Relaxed structures: Ag2Cu15PbN6

A second Pb atom was put on Cu sites at different distances from the first, in Pb-doped AgCu8N3. All runs used one cell of 24 atoms, in which the atoms and the lattice relaxed.

Ag2Cu15PbN6 (C2/m), relaxed in PBEsol:
{"group": "C2/m", "cell": {"a": 10.863, "b": 7.903, "c": 8.902, "beta": 112.86}, "sites": [["Ag", "4e", 0.25, 0.25, 0], ["Cu", "2d", 0, 0.5, 0.5], ["Cu", "4i", 0.0746, 0, 0.8384], ["Cu", "4i", 0.0748, 0.5, 0.846], ["Cu", "4i", 0.174, 0.5, 0.1953], ["Cu", "4i", 0.1871, 0, 0.1419], ["Cu", "4i", 0.2408, 0.5, 0.5214], ["Cu", "8j", 0.0938, 0.2483, 0.318], ["N", "4i", 0.0811, 0.5, 0.3405], ["N", "4i", 0.1076, 0, 0.2872], ["N", "4i", 0.24, 0.5, 0.0293], ["Pb", "2c", 0, 0, 0.5]]}

AgCu7PbN3 (Cm), close pair, relaxed in PBEsol (doubtful: the cells may differ in a second way, such as a distortion that only some of them made, so their differences needn't come from the stated change):
{"group": "Cm", "cell": {"a": 12.071, "b": 7.211, "c": 8.629, "beta": 101.19}, "sites": [["Ag", "4b", 0.1398, 0.1974, 0.9707], ["Cu", "2a", 0.014, 0.5, 0.5016], ["Cu", "2a", 0.0616, 0.5, 0.8076], ["Cu", "2a", 0.165, 0.5, 0.1569], ["Cu", "2a", 0.2359, 0.5, 0.4873], ["Cu", "2a", 0.249, 0, 0.1988], ["Cu", "2a", 0.2707, 0.5, 0.799], ["Cu", "2a", 0.2937, 0, 0.489], ["Cu", "2a", 0.3601, 0, 0.8482], ["Cu", "2a", 0.4602, 0, 0.1846], ["Cu", "2a", 0.47, 0.5, 0.8514], ["Cu", "4b", 0.1127, 0.2418, 0.3327], ["Cu", "4b", 0.404, 0.2565, 0.6442], ["N", "2a", 0.098, 0.5, 0.3391], ["N", "2a", 0.1547, 0, 0.3471], ["N", "2a", 0.1941, 0.5, 0.9586], ["N", "2a", 0.3293, 0, 0.0428], ["N", "2a", 0.3622, 0.5, 0.6455], ["N", "2a", 0.4225, 0, 0.6578], ["Pb", "2a", 0.1163, 0, 0.6471], ["Pb", "2a", 0.4298, 0.5, 0.1427]]}

AgCu7PbN3 (Cm), middle pair, relaxed in PBEsol (doubtful: the cells may differ in a second way, such as a distortion that only some of them made, so their differences needn't come from the stated change):
{"group": "Cm", "cell": {"a": 11.243, "b": 7.825, "c": 9.408, "beta": 116.38}, "sites": [["Ag", "4b", 0.2444, 0.2472, 0.9979], ["Cu", "2a", 0.0143, 0.5, 0.47], ["Cu", "2a", 0.0616, 0, 0.8664], ["Cu", "2a", 0.0827, 0.5, 0.8172], ["Cu", "2a", 0.1612, 0, 0.1736], ["Cu", "2a", 0.1658, 0.5, 0.1656], ["Cu", "2a", 0.2492, 0.5, 0.5121], ["Cu", "2a", 0.267, 0, 0.4761], ["Cu", "2a", 0.3204, 0.5, 0.8608], ["Cu", "2a", 0.4159, 0.5, 0.1691], ["Cu", "2a", 0.416, 0, 0.172], ["Cu", "4b", 0.0949, 0.251, 0.3187], ["Cu", "4b", 0.4163, 0.2504, 0.6644], ["N", "2a", 0.0931, 0, 0.316], ["N", "2a", 0.095, 0.5, 0.3191], ["N", "2a", 0.2335, 0, 0.0367], ["N", "2a", 0.2381, 0.5, 0.0127], ["N", "2a", 0.3883, 0.5, 0.7134], ["N", "2a", 0.4442, 0, 0.6159], ["Pb", "2a", 0.0138, 0, 0.5241], ["Pb", "2a", 0.3287, 0, 0.8171]]}

AgCu7PbN3 (Cm), far pair, relaxed in PBEsol (doubtful: the cells may differ in a second way, such as a distortion that only some of them made, so their differences needn't come from the stated change):
{"group": "Cm", "cell": {"a": 11.249, "b": 7.517, "c": 9.78, "beta": 118.51}, "sites": [["Ag", "4b", 0.258, 0.2613, 0.9736], ["Cu", "2a", 0.0723, 0.5, 0.8507], ["Cu", "2a", 0.0914, 0, 0.8182], ["Cu", "2a", 0.1741, 0.5, 0.2243], ["Cu", "2a", 0.2344, 0.5, 0.5314], ["Cu", "2a", 0.2557, 0, 0.4823], ["Cu", "2a", 0.3292, 0, 0.7649], ["Cu", "2a", 0.3968, 0.5, 0.1712], ["Cu", "2a", 0.4062, 0.5, 0.9164], ["Cu", "2a", 0.4274, 0, 0.1293], ["Cu", "2a", 0.4905, 0, 0.4854], ["Cu", "4b", 0.0741, 0.2508, 0.3379], ["Cu", "4b", 0.417, 0.2536, 0.6778], ["N", "2a", 0.0682, 0.5, 0.3425], ["N", "2a", 0.0798, 0, 0.3204], ["N", "2a", 0.209, 0.5, 0.0555], ["N", "2a", 0.2841, 0, 0.9194], ["N", "2a", 0.3971, 0.5, 0.7204], ["N", "2a", 0.4329, 0, 0.6433], ["Pb", "2a", 0.1757, 0, 0.1518], ["Pb", "2a", 0.4769, 0.5, 0.4939]]}

AgCu8N3 (C2/m), relaxed in PBEsol:
{"group": "C2/m", "cell": {"a": 10.599, "b": 7.986, "c": 8.37, "beta": 108.45}, "sites": [["Ag", "4e", 0.25, 0.25, 0], ["Cu", "2c", 0, 0, 0.5], ["Cu", "2d", 0, 0.5, 0.5], ["Cu", "4i", 0.0819, 0.5, 0.832], ["Cu", "4i", 0.082, 0, 0.8317], ["Cu", "4i", 0.166, 0.5, 0.1681], ["Cu", "4i", 0.1661, 0, 0.1681], ["Cu", "4i", 0.25, 0, 0.5001], ["Cu", "8j", 0.084, 0.25, 0.3363], ["N", "4i", 0.0836, 0.5, 0.3347], ["N", "4i", 0.0837, 0, 0.3347], ["N", "4i", 0.25, 0, 0]]}
